Mn2PdAl3 (P4/mmm)

The starting structure is a calculated one from the Alexandria database (agm002327419).

We optimised the atoms and lattice with plane-wave PBEsol in VASP, keeping the symmetry. For comparison we relaxed it with rMS-RPBEl (VASP).

Computing times, on virtual CPUs of a shared AMD EPYC server
Method | k-points | One run
PBEsol (VASP) | 14×14×4 | not given
TPSS (VASP) | 14×14×4 | not given
rMS-RPBEl (VASP) | 14×14×4 | not given
PBEsol+DMFT (w2dynamics) | 14×14×4 | 5.3 min on 8 CPUs
One run is the wall time to compute the 6-atom cell from scratch, at fixed geometry with those k-points, plus any analysis of its bands, orbitals and charges, which differs between methods. DMFT's k-points and times are for primitive cells, which can have fewer atoms, and one run covers its bands and all the iterations of its loop.

The formation energy's elemental references include antiferromagnetic fcc Mn. The anisotropy is the energy with the spins across an axis, as a mean over such directions, less that with them along it. Here that axis is the crystal's main axis of symmetry. It is the spin-orbit part alone, with no dipolar or shape energy, for a perfectly ordered crystal at 0 K, from the magnetic force theorem on a finer k-mesh than the one listed (in the first method, 23×23×7). In tests on 17 metals, PBEsol gave the measured sign for 16, but came within a factor of two for only 10. rMS-RPBEl is a regularised meta-GGA “made simple”, meant for molecules on metals. Bulk Mn2PdAl3 was computed with parallel spins. At its relaxed geometry under PBEsol, the lower of two antiparallel starts ends within 15 meV per magnetic atom, so the true order is left open.

Tetragonal, P4/mmm (No. 123), with a = 2.796 Å, c = 10.069 Å
Al 1d (1/2, 1/2, 1/2), 2h (1/2, 1/2, 0.1756)
Mn 2g (0, 0, 0.3377)
Pd 1a (0, 0, 0)

Method | Formation energy (eV/atom) | Spin moment per atom (μB) | Volume per atom (Å³) | Magnetocrystalline anisotropy (positive for an easy axis), in meV/atom
PBEsol | −0.460 | 0.68 | 13.11 | 0.125
rMS-RPBEl | −0.516 | 0.82 | 13.72 | n/a

It has no band gap in PBEsol, and the states at the Fermi level are mainly Mn d. The machine-learned potential MACE-MPA-0 has no result, as it relaxes the crystal to another structure. Dynamical mean-field theory (PBEsol+DMFT in w2dynamics; U = 6 eV and J = 0.76 eV on Mn d) describes the paramagnet at 600 K. Such results depend on U and J. The paramagnet is a bad metal, in which d electrons of Mn scatter too strongly to form quasiparticles, so it has no mass enhancement. It has unscreened d moments of up to 2.2 μB.

At 0 K, PBEsol finds no imaginary vibration at the zone centre.